Triclinic HgZn2Cd2STe4 from first principles

This crystal was derived from HgZn4STe4 (I-4; itself made from ZnTe by substitution) by replacing 50% of the Zn by Cd in an ordered pattern, then rearranging the Cd and Zn atoms into a pattern of space group P1.

How was it computed?
HSE06: hybrid DFT (VASP), gave the structure
r2SCAN: meta-GGA DFT (VASP), relaxed for itself

Computing times, on virtual CPUs of a shared AMD EPYC server
Method | k-points | One run
HSE06 (VASP) | 2×2×1 | 4.9 min on 12 CPUs
r2SCAN (VASP) | 3×3×2 | 6.6 min on 12 CPUs
mBJ (VASP) | 3×3×2 | 5.7 min on 4 CPUs
LC-ωPBE (VASP) | 2×2×1 | 2.4 min on 16 CPUs
One run is the wall time to compute the 20-atom cell from scratch, at fixed geometry with those k-points, plus any analysis of its bands, orbitals and charges, which differs between methods. Semilocal runs correct the energies, forces and stresses of HSE06 (VASP) for a coarse k-mesh, and a single run's time leaves them out.

Spin-orbit coupling is left out of the properties listed below, though the crystal holds Hg and Te. The formation energy's elemental references include the S8 molecule. The HSE06 k-mesh is coarse, which can put its gap about 0.1 eV off.

Where are the atoms?
The crystal is triclinic (P1). Its primitive cell in fractional coordinates:
a, b, c = 7.654, 7.659, 11.668 Å; α, β, γ = 109.14°, 102.73°, 99.52°
S 0.5164 0.0235 0.5036
S 0.9833 0.9764 0.9963
Cd 0.8866 0.2781 0.9773
Cd 0.34 0.0844 0.0687
Cd 0.3759 0.9063 0.6559
Cd 0.3949 0.7251 0.2964
Zn 0.3886 0.2761 0.4806
Zn 0.8476 0.1007 0.5654
Zn 0.8875 0.9056 0.1612
Zn 0.8786 0.72 0.7921
Te 0.9818 0.4013 0.7887
Te 0.4869 0.3888 0.3076
Te 0.4968 0.1931 0.8992
Te 0.0122 0.1792 0.399
Te 0.5208 0.8081 0.1063
Te 0.9857 0.8217 0.612
Te 0.0049 0.6135 0.2006
Te 0.5109 0.5974 0.6879
Hg 0.3713 0.5044 0.8687
Hg 0.8793 0.4962 0.3824

What is known of its stability?
At 0 K, the machine-learned potential PET-OMat-S finds no imaginary vibration in a supercell of 80 atoms. In HSE06 another ordering, of space group P1, lies 4 meV/atom lower.

What does the calculation predict?
Method | Band gap (eV) | Formation energy (eV/atom) | Volume per atom (Å³)
HSE06 | 1.42 | −0.555 | 30.45
r2SCAN | 0.99 | −0.523 | 30.23

In HSE06 the gap is direct in this ordered cell; the valence edge is mainly Te p. LC-ωPBE typically makes a semiconductor's gap 4.5 eV too wide. The hybrid LC-ωPBE in the program VASP disagrees on the band gap, giving 5.94 eV. PBEsol in the program VASP disagrees on the band gap, giving 0.52 eV.